Relaxed structures: BaCu2Al

In BaCu2Al, every Ba atom was replaced by Ca, Sr or La. Each began in the structure of BaCu2Al, and the atoms and the lattice relaxed within its symmetry.

BaCu2Al (P63/mmc), relaxed in WC (Quantum ESPRESSO):
{"group": "P6_3/mmc", "cell": {"a": 4.271, "c": 11.221}, "sites": [["Al", "2a", 0, 0, 0], ["Ba", "2c", "1/3", "2/3", 0.25], ["Cu", "4f", "1/3", "2/3", 0.5284]]}

BaCu2Al (P63/mmc), relaxed in MS0 (VASP):
{"group": "P6_3/mmc", "cell": {"a": 4.286, "c": 11.467}, "sites": [["Al", "2a", 0, 0, 0], ["Ba", "2c", "1/3", "2/3", 0.25], ["Cu", "4f", "1/3", "2/3", 0.5252]]}

BaCu2Al (P63/mmc), relaxed in r2SCAN+D3(BJ)-ATM (our DFT code):
{"group": "P6_3/mmc", "cell": {"a": 4.288, "c": 11.35}, "sites": [["Al", "2a", 0, 0, 0], ["Ba", "2c", "1/3", "2/3", 0.25], ["Cu", "4f", "1/3", "2/3", 0.5275]]}

BaCu2Al (P63/mmc), relaxed in HSE06 (our DFT code):
{"group": "P6_3/mmc", "cell": {"a": 4.368, "c": 11.411}, "sites": [["Al", "2a", 0, 0, 0], ["Ba", "2c", "1/3", "2/3", 0.25], ["Cu", "4f", "1/3", "2/3", 0.5267]]}

CaCu2Al (P63/mmc), relaxed in HSE06 (our DFT code):
{"group": "P6_3/mmc", "cell": {"a": 4.282, "c": 9.933}, "sites": [["Al", "2a", 0, 0, 0], ["Ca", "2c", "1/3", "2/3", 0.25], ["Cu", "4f", "1/3", "2/3", 0.5379]]}

CaCu2Al (P63/mmc), relaxed in WC (SIESTA):
{"group": "P6_3/mmc", "cell": {"a": 4.208, "c": 9.754}, "sites": [["Al", "2a", 0, 0, 0], ["Ca", "2c", "1/3", "2/3", 0.25], ["Cu", "4f", "1/3", "2/3", 0.5422]]}

SrCu2Al (P63/mmc), relaxed in PBEsol (our DFT code):
{"group": "P6_3/mmc", "cell": {"a": 4.243, "c": 10.598}, "sites": [["Al", "2a", 0, 0, 0], ["Cu", "4f", "1/3", "2/3", 0.5318], ["Sr", "2c", "1/3", "2/3", 0.25]]}

SrCu2Al (P63/mmc), relaxed in r2SCAN+D3(BJ)-ATM (our DFT code):
{"group": "P6_3/mmc", "cell": {"a": 4.252, "c": 10.633}, "sites": [["Al", "2a", 0, 0, 0], ["Cu", "4f", "1/3", "2/3", 0.5314], ["Sr", "2c", "1/3", "2/3", 0.25]]}

SrCu2Al (P63/mmc), relaxed in HSE06 (our DFT code):
{"group": "P6_3/mmc", "cell": {"a": 4.32, "c": 10.766}, "sites": [["Al", "2a", 0, 0, 0], ["Cu", "4f", "1/3", "2/3", 0.5305], ["Sr", "2c", "1/3", "2/3", 0.25]]}

SrCu2Al (P63/mmc), relaxed in WC (SIESTA):
{"group": "P6_3/mmc", "cell": {"a": 4.25, "c": 10.53}, "sites": [["Al", "2a", 0, 0, 0], ["Cu", "4f", "1/3", "2/3", 0.5337], ["Sr", "2c", "1/3", "2/3", 0.25]]}

LaCu2Al (P63/mmc), relaxed in PBEsol (our DFT code):
{"group": "P6_3/mmc", "cell": {"a": 4.247, "c": 9.826}, "sites": [["Al", "2a", 0, 0, 0], ["Cu", "4f", "1/3", "2/3", 0.5472], ["La", "2c", "1/3", "2/3", 0.25]]}

LaCu2Al (P63/mmc), relaxed in WC (Quantum ESPRESSO):
{"group": "P6_3/mmc", "cell": {"a": 4.239, "c": 9.846}, "sites": [["Al", "2a", 0, 0, 0], ["Cu", "4f", "1/3", "2/3", 0.5483], ["La", "2c", "1/3", "2/3", 0.25]]}

LaCu2Al (P63/mmc), relaxed in MS0 (VASP):
{"group": "P6_3/mmc", "cell": {"a": 4.231, "c": 10.089}, "sites": [["Al", "2a", 0, 0, 0], ["Cu", "4f", "1/3", "2/3", 0.5462], ["La", "2c", "1/3", "2/3", 0.25]]}

LaCu2Al (P63/mmc), relaxed in r2SCAN+D3(BJ)-ATM (our DFT code):
{"group": "P6_3/mmc", "cell": {"a": 4.242, "c": 10.053}, "sites": [["Al", "2a", 0, 0, 0], ["Cu", "4f", "1/3", "2/3", 0.5452], ["La", "2c", "1/3", "2/3", 0.25]]}

LaCu2Al (P63/mmc), relaxed in HSE06 (our DFT code):
{"group": "P6_3/mmc", "cell": {"a": 4.31, "c": 10.028}, "sites": [["Al", "2a", 0, 0, 0], ["Cu", "4f", "1/3", "2/3", 0.5463], ["La", "2c", "1/3", "2/3", 0.25]]}

CaCu2Al (P63/mmc), held on the lattice of BaCu2Al, relaxed in r2SCAN (our DFT code):
{"group": "P6_3/mmc", "cell": {"a": 4.306, "c": 11.436}, "sites": [["Al", "2a", 0, 0, 0], ["Ca", "2c", "1/3", "2/3", 0.25], ["Cu", "4f", "1/3", "2/3", 0.5229]]}

CaCu2Al (P63/mmc), held on the lattice of BaCu2Al, relaxed in PBEsol (our DFT code):
{"group": "P6_3/mmc", "cell": {"a": 4.279, "c": 11.214}, "sites": [["Al", "2a", 0, 0, 0], ["Ca", "2c", "1/3", "2/3", 0.25], ["Cu", "4f", "1/3", "2/3", 0.5249]]}

CaCu2Al (P63/mmc), held on the lattice of BaCu2Al, relaxed in r2SCAN+D3(BJ)-ATM (our DFT code):
{"group": "P6_3/mmc", "cell": {"a": 4.288, "c": 11.35}, "sites": [["Al", "2a", 0, 0, 0], ["Ca", "2c", "1/3", "2/3", 0.25], ["Cu", "4f", "1/3", "2/3", 0.5245]]}

CaCu2Al (P63/mmc), held on the lattice of BaCu2Al, relaxed in HSE06 (our DFT code):
{"group": "P6_3/mmc", "cell": {"a": 4.367, "c": 11.409}, "sites": [["Al", "2a", 0, 0, 0], ["Ca", "2c", "1/3", "2/3", 0.25], ["Cu", "4f", "1/3", "2/3", 0.5235]]}

CaCu2Al (P63/mmc), held on the lattice of BaCu2Al, relaxed in WC (SIESTA):
{"group": "P6_3/mmc", "cell": {"a": 4.283, "c": 11.195}, "sites": [["Al", "2a", 0, 0, 0], ["Ca", "2c", "1/3", "2/3", 0.25], ["Cu", "4f", "1/3", "2/3", 0.5273]]}
